Relaxed structures: LiAl3

A uniaxial stress strained LiAl3 along [111]. Positive strain is tensile. The atoms and the rest of the lattice relaxed, so that the only stress is the imposed one.

LiAl3 (Pm-3m), relaxed in PBEsol (GPAW):
{"group": "Pm-3m", "cell": {"a": 4.009}, "sites": [["Al", "3c", 0, 0.5, 0.5], ["Li", "1a", 0, 0, 0]]}

LiAl3 (Pm-3m), relaxed in PBE+D3 (Quantum ESPRESSO):
{"group": "Pm-3m", "cell": {"a": 3.982}, "sites": [["Al", "3c", 0, 0.5, 0.5], ["Li", "1a", 0, 0, 0]]}

LiAl3 (Pm-3m), -0.75% uniaxial strain along [111], relaxed in PBEsol (GPAW):
{"group": "R-3m", "cell": {"a": 5.681, "c": 6.892}, "sites": [["Al", "9e", 0, 0.5, 0], ["Li", "3a", 0, 0, 0]]}

LiAl3 (Pm-3m), -0.75% uniaxial strain along [111], relaxed in LDA (SIESTA):
{"group": "R-3m", "cell": {"a": 5.627, "c": 6.827}, "sites": [["Al", "9e", 0, 0.5, 0], ["Li", "3a", 0, 0, 0]]}

LiAl3 (Pm-3m), +0.75% uniaxial strain along [111], relaxed in PBEsol (GPAW):
{"group": "R-3m", "cell": {"a": 5.659, "c": 6.996}, "sites": [["Al", "9e", 0, 0.5, 0], ["Li", "3a", 0, 0, 0]]}

LiAl3 (Pm-3m), +0.75% uniaxial strain along [111], relaxed in LDA (SIESTA):
{"group": "R-3m", "cell": {"a": 5.606, "c": 6.931}, "sites": [["Al", "9e", 0, 0.5, 0], ["Li", "3a", 0, 0, 0]]}

LiAl3 (Pm-3m), +1.5% uniaxial strain along [111], relaxed in PBEsol (GPAW):
{"group": "R-3m", "cell": {"a": 5.649, "c": 7.048}, "sites": [["Al", "9e", 0, 0.5, 0], ["Li", "3a", 0, 0, 0]]}

LiAl3 (Pm-3m), +1.5% uniaxial strain along [111], other dimensions held, relaxed in PBEsol (GPAW):
{"group": "R-3m", "cell": {"a": 5.67, "c": 7.048}, "sites": [["Al", "9e", 0, 0.5, 0], ["Li", "3a", 0, 0, 0]]}

LiAl3 (Pm-3m), +1.5% uniaxial strain along [111], other dimensions held, relaxed in LDA (SIESTA):
{"group": "R-3m", "cell": {"a": 5.617, "c": 6.982}, "sites": [["Al", "9e", 0, 0.5, 0], ["Li", "3a", 0, 0, 0]]}
